Relaxed structures: TaRu3

In TaRu3, every Ta atom was replaced by Rh, W or Ir. Each began in the structure of TaRu3, and the atoms and the lattice relaxed within its symmetry.

TaRu3 (P63/mmc), relaxed in AM05 (VASP):
{"group": "P6_3/mmc", "cell": {"a": 5.51, "c": 4.325}, "sites": [["Ru", "6h", 0.1658, 0.3316, 0.25], ["Ta", "2d", "1/3", "2/3", 0.75]]}

TaRu3 (P63/mmc), relaxed in MS-PBEl (VASP):
{"group": "P6_3/mmc", "cell": {"a": 5.539, "c": 4.355}, "sites": [["Ru", "6h", 0.1661, 0.3322, 0.25], ["Ta", "2d", "1/3", "2/3", 0.75]]}

IrRu3 (P63/mmc), relaxed in AM05 (VASP):
{"group": "P6_3/mmc", "cell": {"a": 5.376, "c": 4.261}, "sites": [["Ir", "2d", "1/3", "2/3", 0.75], ["Ru", "6h", 0.1657, 0.3313, 0.25]]}

IrRu3 (P63/mmc), relaxed in MS-PBEl (VASP):
{"group": "P6_3/mmc", "cell": {"a": 5.401, "c": 4.287}, "sites": [["Ir", "2d", "1/3", "2/3", 0.75], ["Ru", "6h", 0.1662, 0.3324, 0.25]]}

IrRu3 (P63/mmc), relaxed in r2SCAN+SOC (our DFT code):
{"group": "P6_3/mmc", "cell": {"a": 5.42, "c": 4.294}, "sites": [["Ir", "2d", "1/3", "2/3", 0.75], ["Ru", "6h", 0.1658, 0.3317, 0.25]]}

WRu3 (P63/mmc), held on the lattice of TaRu3, relaxed in r2SCAN (our DFT code):
{"group": "P6_3/mmc", "cell": {"a": 5.556, "c": 4.348}, "sites": [["Ru", "6h", 0.167, 0.334, 0.25], ["W", "2d", "1/3", "2/3", 0.75]]}

WRu3 (P63/mmc), held on the lattice of TaRu3, relaxed in PBEsol (our DFT code):
{"group": "P6_3/mmc", "cell": {"a": 5.524, "c": 4.338}, "sites": [["Ru", "6h", 0.1666, 0.3333, 0.25], ["W", "2d", "1/3", "2/3", 0.75]]}

WRu3 (P63/mmc), held on the lattice of TaRu3, relaxed in r2SCAN+SOC (our DFT code):
{"group": "P6_3/mmc", "cell": {"a": 5.556, "c": 4.347}, "sites": [["Ru", "6h", 0.1671, 0.3341, 0.25], ["W", "2d", "1/3", "2/3", 0.75]]}

WRu3 (P63/mmc), held on the lattice of TaRu3, relaxed in HSE06 (our DFT code):
{"group": "P6_3/mmc", "cell": {"a": 5.541, "c": 4.311}, "sites": [["Ru", "6h", 0.1672, 0.3345, 0.25], ["W", "2d", "1/3", "2/3", 0.75]]}
